Crystal record: SrAuAg (C2/m)

The starting structure is a calculated one from the Open Quantum Materials Database.

The geometry is from PBEsol (VASP, 520 eV cutoff) under symmetry constraints. Values from the machine-learned potential SevenNet-l3i5 follow a separate relaxation.

Computing times, on virtual CPUs of a shared AMD EPYC server
Method | k-points | One run
PBEsol (VASP) | 9×9×7 | 1.7 min on 12 CPUs
r2SCAN (VASP) | 9×9×7 | 5.6 min on 8 CPUs
OFR2 (VASP) | 9×9×7 | 7.1 min on 8 CPUs
mBEEF (VASP) | 9×9×7 | 8.7 min on 8 CPUs
SevenNet-l3i5 | n/a | under 1 s on 1 CPU
One run is the wall time to compute the 6-atom cell from scratch, at fixed geometry with those k-points, plus any analysis of its bands, orbitals and charges, which differs between methods.

The density of states is a broadened average over interpolated bands, and can be 20% or more from the value at the Fermi level itself.

The crystal is monoclinic (C2/m). Its primitive cell in POSCAR format:
SrAuAg
1.0
5.4808 -2.3665 -0.0414
5.4808 2.3665 -0.0414
-4.9676 0 5.6059
Sr Ag Au
2 2 2
Direct
0.0444 0.0444 0.2969
0.9556 0.9556 0.7031
0.3391 0.3391 0.9011
0.6609 0.6609 0.0989
0.3348 0.3348 0.29
0.6652 0.6652 0.71

Property | PBEsol | SevenNet-l3i5
Formation energy (eV/atom) | −0.501 | −0.533
Volume per atom (Å³) | 24.08 | 25.98
Bulk modulus (GPa) | n/a | 49
Density of states at E_F (states/eV per atom) | 0.33 | n/a

It has no band gap in PBEsol.

At 0 K, SevenNet-l3i5 finds no imaginary vibration in a supercell of 48 atoms.